Relaxed structures: CaIrNi

One point defect at a time was put into CaIrNi: Ni vacancy; Ir-on-Ni antisite; Ni-on-Ir antisite. The perfect cell has 36 atoms. Its lattice was held, and the atoms relaxed.

A neutral Ni vacancy in CaIrNi (C2/m), 36-atom cell, relaxed in r2SCAN:
{"group": "C2/m", "cell": {"a": 8.976, "b": 15.569, "c": 8.976, "beta": 110.21}, "sites": [["Ca", "4i", 0.0634, 0.5, 0.6891], ["Ca", "4i", 0.0678, 0, 0.1901], ["Ca", "8j", 0.061, 0.1681, 0.6865], ["Ca", "8j", 0.064, 0.3357, 0.1843], ["Ir", "4e", 0.25, 0.25, 0], ["Ir", "4f", 0.25, 0.25, 0.5], ["Ir", "8j", 0.2407, 0.0819, 0.9959], ["Ir", "8j", 0.2483, 0.4167, 0.498], ["Ni", "2c", 0, 0, 0.5], ["Ni", "4g", 0, 0.1658, 0], ["Ni", "4h", 0, 0.3341, 0.5], ["Ni", "4i", 0.2334, 0, 0.7452], ["Ni", "8j", 0.2489, 0.3328, 0.7495]]}

A neutral Ni vacancy in CaIrNi (C2/m), 36-atom cell, relaxed in PBEsol:
{"group": "C2/m", "cell": {"a": 8.922, "b": 15.467, "c": 8.922, "beta": 110.12}, "sites": [["Ca", "4i", 0.0633, 0, 0.6893], ["Ca", "4i", 0.0673, 0.5, 0.1898], ["Ca", "8j", 0.0611, 0.332, 0.6866], ["Ca", "8j", 0.0639, 0.1645, 0.1846], ["Ir", "4e", 0.25, 0.25, 0], ["Ir", "4f", 0.25, 0.25, 0.5], ["Ir", "8j", 0.2414, 0.418, 0.9961], ["Ir", "8j", 0.2484, 0.0833, 0.4983], ["Ni", "2d", 0, 0.5, 0.5], ["Ni", "4g", 0, 0.3343, 0], ["Ni", "4h", 0, 0.166, 0.5], ["Ni", "4i", 0.2346, 0.5, 0.7457], ["Ni", "8j", 0.249, 0.1672, 0.7495]]}

A neutral Ir-on-Ni antisite in CaIrNi (C2/m), 36-atom cell, relaxed in r2SCAN:
{"group": "C2/m", "cell": {"a": 8.976, "b": 15.569, "c": 8.976, "beta": 110.21}, "sites": [["Ca", "4i", 0.0621, 0, 0.1862], ["Ca", "4i", 0.0638, 0.5, 0.6861], ["Ca", "8j", 0.0626, 0.333, 0.1872], ["Ca", "8j", 0.0633, 0.1665, 0.6866], ["Ir", "2b", 0, 0.5, 0], ["Ir", "4e", 0.25, 0.25, 0], ["Ir", "4f", 0.25, 0.25, 0.5], ["Ir", "8j", 0.2469, 0.085, 0.0008], ["Ir", "8j", 0.2495, 0.0835, 0.5002], ["Ni", "2c", 0, 0, 0.5], ["Ni", "4g", 0, 0.1686, 0], ["Ni", "4h", 0, 0.3332, 0.5], ["Ni", "4i", 0.2479, 0.5, 0.25], ["Ni", "8j", 0.2493, 0.1668, 0.25]]}

A neutral Ir-on-Ni antisite in CaIrNi (C2/m), 36-atom cell, relaxed in PBEsol:
{"group": "C2/m", "cell": {"a": 8.922, "b": 15.467, "c": 8.922, "beta": 110.12}, "sites": [["Ca", "4i", 0.0622, 0.5, 0.1865], ["Ca", "4i", 0.0636, 0, 0.686], ["Ca", "8j", 0.0625, 0.1671, 0.1874], ["Ca", "8j", 0.0632, 0.3335, 0.6867], ["Ir", "2a", 0, 0, 0], ["Ir", "4e", 0.25, 0.25, 0], ["Ir", "4f", 0.25, 0.25, 0.5], ["Ir", "8j", 0.247, 0.4151, 0.0008], ["Ir", "8j", 0.2495, 0.4165, 0.5002], ["Ni", "2d", 0, 0.5, 0.5], ["Ni", "4g", 0, 0.3313, 0], ["Ni", "4h", 0, 0.1668, 0.5], ["Ni", "4i", 0.2478, 0, 0.2501], ["Ni", "8j", 0.2494, 0.3332, 0.25]]}

A neutral Ni-on-Ir antisite in CaIrNi (C2/m), 36-atom cell, relaxed in r2SCAN:
36
Lattice="-5.135 0 7.3625 -5.135 0 -7.3625 -2.5675 -7.7847 -3.6812" pbc="T T T"
Ca -7.7 -6.481 -8.297
Ir -5.135 -5.19 -7.363
Ir -5.143 -2.574 -7.371
Ca -7.698 -3.894 -6.431
Ni -8.993 -6.486 -5.515
Ni -6.41 -6.486 -5.52
Ni -6.415 -1.291 -5.518
Ni -3.851 -1.297 -5.522
Ca -5.12 -3.891 -4.614
Ir -7.707 -7.782 -3.675
Ir -7.703 -5.19 -3.681
Ni -2.568 -5.19 -3.681
Ir -7.698 -2.597 -3.688
Ir -2.57 -2.634 -3.66
Ca -5.131 -1.292 -2.755
Ca -10.285 -6.488 -2.749
Ca -5.12 -6.483 -2.75
Ni -8.995 -3.893 -1.842
Ni -6.413 -3.894 -1.847
Ni -3.835 -3.881 -1.848
Ni -1.297 -3.882 -1.844
Ca -7.708 -6.485 -0.932
Ca -7.706 -1.303 -0.927
Ca -2.564 -1.287 -0.921
Ir -5.135 -5.19 0
Ir -5.123 -2.593 -0.015
Ca -7.705 -3.898 0.934
Ni -8.973 -6.498 1.844
Ni -6.435 -6.498 1.848
Ni -6.422 -1.304 1.836
Ni -3.851 -1.297 1.841
Ca -5.15 -3.897 2.75
Ir -7.7 -7.745 3.66
Ir -7.694 -0.021 3.69
Ir -2.579 -0.002 3.696
Ca -5.139 -1.308 4.602

A neutral Ni-on-Ir antisite in CaIrNi (C2/m), 36-atom cell, relaxed in PBEsol:
36
Lattice="-5.1096 0 7.3134 -5.1097 0 -7.3135 -2.5549 -7.7334 -3.6568" pbc="T T T"
Ca -7.662 -6.437 -8.242
Ir -5.11 -5.156 -7.314
Ir -5.118 -2.558 -7.322
Ca -7.66 -3.868 -6.389
Ni -8.948 -6.443 -5.479
Ni -6.38 -6.444 -5.484
Ni -6.384 -1.282 -5.482
Ni -3.832 -1.289 -5.485
Ca -5.095 -3.866 -4.582
Ir -7.669 -7.731 -3.651
Ir -7.665 -5.156 -3.657
Ni -2.555 -5.156 -3.657
Ir -7.66 -2.58 -3.663
Ir -2.557 -2.615 -3.638
Ca -10.234 -6.445 -2.732
Ca -5.095 -6.44 -2.735
Ca -5.107 -1.284 -2.738
Ni -8.949 -3.867 -1.829
Ni -6.381 -3.868 -1.835
Ni -3.817 -3.856 -1.836
Ni -1.291 -3.855 -1.831
Ca -7.669 -6.443 -0.925
Ca -7.668 -1.294 -0.919
Ca -2.552 -1.28 -0.915
Ir -5.11 -5.156 0
Ir -5.098 -2.577 -0.014
Ca -7.667 -3.874 0.928
Ni -8.928 -6.456 1.831
Ni -6.402 -6.455 1.836
Ni -6.39 -1.296 1.825
Ni -3.832 -1.289 1.828
Ca -5.124 -3.871 2.735
Ir -7.662 -7.696 3.638
Ir -7.656 -0.02 3.665
Ir -2.566 -0.001 3.67
Ca -5.112 -1.298 4.571
